Relaxed structures: Cd5Se4Te

One point defect at a time was put into Cd5Se4Te: Se vacancy (site 1 of 4); Se vacancy (site 4 of 4). The perfect cell has 30 atoms. Its lattice was held, and the atoms relaxed.

Cd5Se4Te (Cm), relaxed in PBE (VASP):
{"group": "Cm", "cell": {"a": 7.699, "b": 4.445, "c": 18.325, "beta": 98.05}, "sites": [["Cd", "2a", 0.0984, 0.5, 0.7949], ["Cd", "2a", 0.1999, 0, 0.5999], ["Cd", "2a", 0.3016, 0.5, 0.4049], ["Cd", "2a", 0.4035, 0, 0.2104], ["Cd", "2a", 0.4967, 0.5, 0.9903], ["Se", "2a", 0.1477, 0.5, 0.9431], ["Se", "2a", 0.2494, 0, 0.748], ["Se", "2a", 0.3509, 0.5, 0.5529], ["Se", "2a", 0.4525, 0, 0.3577], ["Te", "2a", 0.0493, 0, 0.1479]]}

A neutral Se vacancy (site 1 of 4) in Cd5Se4Te (Cm), 30-atom cell, relaxed in PBE (VASP):
29
Lattice="-6.6679 3.8497 0 6.6679 3.8497 0 -2.2226 -1.2832 -18.1447" pbc="T T T"
Cd -0.584 2.229 -18.126
Te -4.496 2.46 -15.692
Te 4.328 2.576 -15.692
Te -0.09 2.515 -15.389
Cd -4.441 5.021 -14.464
Cd -0.095 5.193 -14.464
Cd -2.373 1.196 -14.316
Se -4.444 5.116 -11.747
Se -0.014 5.142 -11.747
Se -2.231 1.278 -11.644
Cd -6.647 3.835 -10.787
Cd 2.201 3.837 -10.811
Cd -2.225 3.876 -10.787
Se -6.558 3.869 -8.076
Se -2.151 3.935 -8.076
Se 2.282 3.884 -8.096
Cd 0.049 2.595 -7.216
Cd -4.313 2.583 -7.143
Cd 4.526 2.673 -7.143
Se 0.107 2.628 -4.519
Se -4.196 2.597 -4.421
Se 4.597 2.767 -4.421
Cd 2.37 1.383 -3.722
Cd 0.16 5.21 -3.722
Cd -1.973 1.427 -3.141
Se -4.465 4.985 -1.036
Se -0.138 5.19 -1.036
Cd -0.402 0.348 -0.512
Cd -2.122 3.328 -0.512

A neutral Se vacancy (site 4 of 4) in Cd5Se4Te (Cm), 30-atom cell, relaxed in PBE (VASP):
29
Lattice="-6.6679 3.8497 0 6.6679 3.8497 0 -2.2226 -1.2832 -18.1447" pbc="T T T"
Te -0.007 2.563 -15.4
Te -4.093 2.538 -15.263
Te 4.596 2.886 -15.263
Cd 2.359 1.38 -14.482
Cd 0.152 5.202 -14.482
Cd -1.937 1.448 -13.483
Se -4.463 5.023 -11.753
Se -0.104 5.172 -11.753
Cd -0.294 0.219 -11.112
Cd -2.18 3.486 -11.112
Cd 1.676 3.534 -10.68
Se -0.128 0 -8.343
Se -2.286 3.739 -8.343
Se 2.137 3.8 -8.107
Cd -4.554 2.598 -7.384
Cd -2.25 6.306 -7.384
Cd -0.129 2.492 -7.246
Se -4.464 2.568 -4.66
Se -2.231 6.4 -4.66
Se -0.01 2.561 -4.562
Cd -2.246 1.27 -3.713
Cd -4.428 5.111 -3.692
Cd -0.011 5.159 -3.692
Se -2.174 1.311 -0.998
Se -4.34 5.138 -0.982
Se 0.057 5.222 -0.982
Cd 2.256 3.869 -0.122
Cd 0.073 0.106 -0.021
Cd -2.094 3.859 -0.021
